Trigonal NiPd3Te6 from first principles

NiPd3Te6 was derived from Pt2Te3 (R-3m) by replacing 75% of the Pt by Pd in an ordered pattern, then replacing Pt by Ni.

Structure relaxed by PBEsol in the program VASP. Relaxed separately: the machine-learned potential MACE-MPA-0.

Computing times, on virtual CPUs of a shared Intel Xeon server
Method | k-points | One run
PBEsol (VASP) | 9×9×2 | 3.8 min on 2 CPUs
r2SCAN (VASP) | 9×9×2 | 10 min on 2 CPUs
MACE-MPA-0 | n/a | under 1 s on 1 CPU
One run is the wall time to compute the 10-atom cell from scratch, at fixed geometry with those k-points, plus any analysis of its bands, orbitals and charges, which differs between methods.

The properties listed below are for a state with no moment on Ni. The density of states is a broadened average over interpolated bands, and can be 20% or more from the value at the Fermi level itself.

data_NiPd3Te6
_symmetry_space_group_name_H-M 'R3m'
_symmetry_Int_Tables_number 160
_cell_length_a 3.985
_cell_length_b 3.985
_cell_length_c 49.017
_cell_angle_alpha 90
_cell_angle_beta 90
_cell_angle_gamma 120
loop_
_atom_site_label
_atom_site_fract_x
_atom_site_fract_y
_atom_site_fract_z
Te1 0 0 0.2526
Te2 0 0 0.7473
Te3 0 0 0.3577
Te4 0 0 0.6419
Te5 0 0 0.4632
Te6 0 0 0.5341
Pd1 0 0 0.0522
Pd2 0 0 0.9475
Pd3 0 0 0.1564
Ni1 0 0 0.8472

At 0 K, MACE-MPA-0 finds no imaginary vibration in a supercell of 40 atoms.

Property | PBEsol | MACE-MPA-0
Formation energy (eV/atom) | −0.312 | −0.306
Volume per atom (Å³) | 22.48 | 24.27
Bulk modulus (GPa) | n/a | 38
Density of states at E_F (states/eV per atom) | 0.43 | n/a

It has no band gap in PBEsol, and the states at the Fermi level are mainly Te p and Pd d.